Relaxed structures: CsRbCd2As2

In CsRbCd2As2, every As atom was replaced by P or Sb. Each began in the structure of CsRbCd2As2, and the atoms and the lattice relaxed within its symmetry.

CsRbCd2P2 (P4mm), relaxed in PBEsol (VASP):
{"group": "P4mm", "cell": {"a": 4.475, "c": 8.348}, "sites": [["Cd", "2c", 0, 0.5, 0.6423], ["Cs", "1a", 0, 0, 0.0008], ["P", "1a", 0, 0, 0.4572], ["P", "1b", 0.5, 0.5, 0.8249], ["Rb", "1b", 0.5, 0.5, 0.3034]]}

CsRbCd2P2 (P4mm), held on the lattice of CsRbCd2As2, relaxed in r2SCAN (VASP):
{"group": "P4mm", "cell": {"a": 4.659, "c": 8.563}, "sites": [["Cd", "2c", 0, 0.5, 0.6415], ["Cs", "1a", 0, 0, 0.9945], ["P", "1a", 0, 0, 0.4652], ["P", "1b", 0.5, 0.5, 0.8138], ["Rb", "1b", 0.5, 0.5, 0.3141]]}

CsRbCd2P2 (P4mm), held on the lattice of CsRbCd2As2, relaxed in PBEsol (VASP):
{"group": "P4mm", "cell": {"a": 4.593, "c": 8.475}, "sites": [["Cd", "2c", 0, 0.5, 0.642], ["Cs", "1a", 0, 0, 0.9916], ["P", "1a", 0, 0, 0.4638], ["P", "1b", 0.5, 0.5, 0.8171], ["Rb", "1b", 0.5, 0.5, 0.3142]]}
